Relaxed structures: CoZr3Ni2Si3

Biaxial strain was applied to CoZr3Ni2Si3 in the (0001) plane. Positive strain is tensile. Indices refer to the conventional cell of the ordered crystal (P3m1). The atoms and the rest of the lattice relaxed, so that the only stress is the imposed one.

CoZr3Ni2Si3 (P3m1), unstable to distortion according to a learned potential, relaxed in r2SCAN (VASP):
{"group": "P3m1", "cell": {"a": 3.941, "c": 11.059}, "sites": [["Co", "1a", 0, 0, 0.0058], ["Ni", "1b", "1/3", "2/3", 0.3376], ["Ni", "1c", "2/3", "1/3", 0.6575], ["Si", "1a", 0, 0, 0.2634], ["Si", "1a", 0, 0, 0.725], ["Si", "1b", "1/3", "2/3", 0.5837], ["Zr", "1b", "1/3", "2/3", 0.1092], ["Zr", "1c", "2/3", "1/3", 0.4195], ["Zr", "1c", "2/3", "1/3", 0.8982]]}

CoZr3Ni2Si3 (P3m1), -1% biaxial strain in the (0001) plane, relaxed in PBE (VASP):
{"group": "P3m1", "cell": {"a": 3.924, "c": 11.234}, "sites": [["Co", "1a", 0, 0, 0.0043], ["Ni", "1b", "1/3", "2/3", 0.3358], ["Ni", "1c", "2/3", "1/3", 0.6577], ["Si", "1a", 0, 0, 0.2641], ["Si", "1a", 0, 0, 0.7275], ["Si", "1b", "1/3", "2/3", 0.5829], ["Zr", "1b", "1/3", "2/3", 0.1096], ["Zr", "1c", "2/3", "1/3", 0.4214], ["Zr", "1c", "2/3", "1/3", 0.8966]]}

CoZr3Ni2Si3 (P3m1), -2% biaxial strain in the (0001) plane, relaxed in PBE (VASP):
{"group": "P3m1", "cell": {"a": 3.884, "c": 11.394}, "sites": [["Co", "1a", 0, 0, 0.004], ["Ni", "1b", "1/3", "2/3", 0.3345], ["Ni", "1c", "2/3", "1/3", 0.6571], ["Si", "1a", 0, 0, 0.2657], ["Si", "1a", 0, 0, 0.7263], ["Si", "1b", "1/3", "2/3", 0.5837], ["Zr", "1b", "1/3", "2/3", 0.1108], ["Zr", "1c", "2/3", "1/3", 0.4229], ["Zr", "1c", "2/3", "1/3", 0.8949]]}

CoZr3Ni2Si3 (P3m1), -3% biaxial strain in the (0001) plane, relaxed in PBE (VASP) (doubtful):
{"group": "P3m1", "cell": {"a": 3.845, "c": 11.566}, "sites": [["Co", "1a", 0, 0, 0.0038], ["Ni", "1b", "1/3", "2/3", 0.3331], ["Ni", "1c", "2/3", "1/3", 0.6564], ["Si", "1a", 0, 0, 0.2668], ["Si", "1a", 0, 0, 0.7262], ["Si", "1b", "1/3", "2/3", 0.5842], ["Zr", "1b", "1/3", "2/3", 0.1119], ["Zr", "1c", "2/3", "1/3", 0.424], ["Zr", "1c", "2/3", "1/3", 0.8937]]}

CoZr3Ni2Si3 (P3m1), -3% biaxial strain in the (0001) plane, relaxed in r2SCAN (VASP):
{"group": "P3m1", "cell": {"a": 3.823, "c": 11.512}, "sites": [["Co", "1a", 0, 0, 0.005], ["Ni", "1b", "1/3", "2/3", 0.3334], ["Ni", "1c", "2/3", "1/3", 0.6558], ["Si", "1a", 0, 0, 0.2677], ["Si", "1a", 0, 0, 0.7219], ["Si", "1b", "1/3", "2/3", 0.5867], ["Zr", "1b", "1/3", "2/3", 0.1122], ["Zr", "1c", "2/3", "1/3", 0.4237], ["Zr", "1c", "2/3", "1/3", 0.8937]]}

CoZr3Ni2Si3 (P3m1), -3% biaxial strain in the (0001) plane, other dimensions held, relaxed in PBE (VASP):
{"group": "P3m1", "cell": {"a": 3.845, "c": 11.101}, "sites": [["Co", "1a", 0, 0, 0.0032], ["Ni", "1b", "1/3", "2/3", 0.3354], ["Ni", "1c", "2/3", "1/3", 0.6583], ["Si", "1a", 0, 0, 0.2631], ["Si", "1a", 0, 0, 0.7283], ["Si", "1b", "1/3", "2/3", 0.5842], ["Zr", "1b", "1/3", "2/3", 0.1095], ["Zr", "1c", "2/3", "1/3", 0.4228], ["Zr", "1c", "2/3", "1/3", 0.8953]]}
